Relaxed structures: TaW3S6Te2

The amount of Sb in TaW3S6Te2 was varied, by putting it in place of one Te atom (next to 3 W) in cells of 48 and 24 atoms. In each cell the atoms and the lattice relaxed.

TaW3S6Te2 (P3m1), relaxed in rev-vdW-DF2 (VASP):
{"group": "P3m1", "cell": {"a": 3.263, "c": 25.828}, "sites": [["S", "1a", 0, 0, 0.3084], ["S", "1a", 0, 0, 0.428], ["S", "1a", 0, 0, 0.9545], ["S", "1c", "2/3", "1/3", 0.0711], ["S", "1c", "2/3", "1/3", 0.1908], ["S", "1c", "2/3", "1/3", 0.5431], ["Ta", "1a", 0, 0, 0.603], ["Te", "1a", 0, 0, 0.8199], ["Te", "1c", "2/3", "1/3", 0.6863], ["W", "1a", 0, 0, 0.1309], ["W", "1c", "2/3", "1/3", 0.3682], ["W", "1c", "2/3", "1/3", 0.8957]]}

Sb substituting for Te (next to 3 W) in TaW3S6Te2 (P3m1), 12.5% Sb, relaxed in rev-vdW-DF2 (VASP):
{"group": "P3m1", "cell": {"a": 6.511, "c": 25.801}, "sites": [["S", "1a", 0, 0, 0.0703], ["S", "1a", 0, 0, 0.1903], ["S", "1a", 0, 0, 0.5426], ["S", "1c", "2/3", "1/3", 0.3081], ["S", "1c", "2/3", "1/3", 0.4281], ["S", "1c", "2/3", "1/3", 0.956], ["S", "3d", 0, 0.5, 0.1903], ["S", "3d", 0, 0.5, 0.0703], ["S", "3d", 0.0007, 0.5004, 0.5435], ["S", "3d", 0.1667, 0.3333, 0.3081], ["S", "3d", 0.1667, 0.3334, 0.428], ["S", "3d", 0.167, 0.3341, 0.9547], ["Sb", "1c", "2/3", "1/3", 0.8153], ["Ta", "1c", "2/3", "1/3", 0.6035], ["Ta", "3d", 0.1652, 0.3304, 0.6034], ["Te", "1a", 0, 0, 0.6881], ["Te", "3d", 0.0001, 0.5001, 0.6872], ["Te", "3d", 0.1669, 0.3338, 0.8205], ["W", "1a", 0, 0, 0.3681], ["W", "1a", 0, 0, 0.8966], ["W", "1c", "2/3", "1/3", 0.1302], ["W", "3d", 0.1667, 0.3333, 0.1302], ["W", "3d", 0.5, 0, 0.3681], ["W", "3d", 0.5027, 0.0055, 0.8966]]}

Sb substituting for Te (next to 3 W) in TaW3S6Te2 (P3m1), 25% Sb, relaxed in rev-vdW-DF2 (VASP):
24
Lattice="1.6169 -2.8005 0 -3.2338 0 0 0 0 -52.1391" pbc="T T T"
S 0 0 -50.953
W 0 -1.867 -49.423
Te 0 0 -47.453
Te 0 -1.867 -43.991
Ta 0 0 -41.791
S 0 -1.867 -40.223
S 0 0 -37.253
W 0 -1.867 -35.699
S 0 0 -34.143
S 0 -1.867 -31.107
W 0 0 -29.552
S 0 -1.867 -27.997
S 0 0 -24.976
W 0 -1.867 -23.462
Sb 0 0 -21.271
Te 0 -1.867 -17.848
Ta 0 0 -15.636
S 0 -1.867 -14.067
S 0 0 -11.102
W 0 -1.867 -9.549
S 0 0 -7.992
S 0 -1.867 -4.95
W 0 0 -3.395
S 0 -1.867 -1.839
